Relaxed structures: YLuTa2O8

One point defect at a time was put into YLuTa2O8: Ta vacancy (site 1 of 2); Y-on-Ta antisite (site 2 of 2); Lu interstitial. The perfect cell has 24 atoms. Its lattice was held, and the atoms relaxed.

YLuTa2O8 (P2), relaxed in PBE (VASP):
{"group": "P2", "cell": {"a": 5.1, "b": 5.579, "c": 5.283, "beta": 95.67}, "sites": [["Lu", "1b", 0, 0.7808, 0.5], ["O", "2e", 0.2454, 0.0913, 0.3534], ["O", "2e", 0.2457, 0.9038, 0.8455], ["O", "2e", 0.2691, 0.5771, 0.2642], ["O", "2e", 0.2776, 0.4248, 0.7639], ["Ta", "1c", 0.5, 0.6896, 0], ["Ta", "1d", 0.5, 0.3101, 0.5], ["Y", "1a", 0, 0.2253, 0]]}

A neutral Lu interstitial in YLuTa2O8 (P2), 24-atom cell, spin-polarized, relaxed in PBE (VASP):
25
Lattice="4.5417 0 5.2891 -5.1001 5.5788 -0.0356 -5.1001 -5.5788 -0.0356" pbc="T T T"
Ta -7.65 -2.211 -0.053
Lu -7.65 0.611 -0.053
Ta -2.55 -1.716 -0.018
Y -4.769 1.206 0.115
O -6.286 -0.742 0.655
O -1.405 -0.478 0.859
O -6.654 2.235 1.029
O -1.247 2.501 1.409
O -3.7 -2.204 1.47
O -3.9 3.332 1.549
O -4.03 -4.913 1.65
O -4.023 0.488 2.031
Ta -2.794 1.865 2.491
Lu -5.379 -1.291 2.591
Lu -0.279 -0.982 2.627
Ta -2.865 -3.714 2.727
O -6.735 0.488 3.152
O -1.629 0.666 3.568
O -1.758 -2.247 3.669
O -1.958 3.375 3.747
O 0.689 2.501 3.844
O -4.105 2.235 4.153
O 0.846 -0.478 4.394
O -4.473 -0.742 4.527
Y -0.89 -4.373 5.103
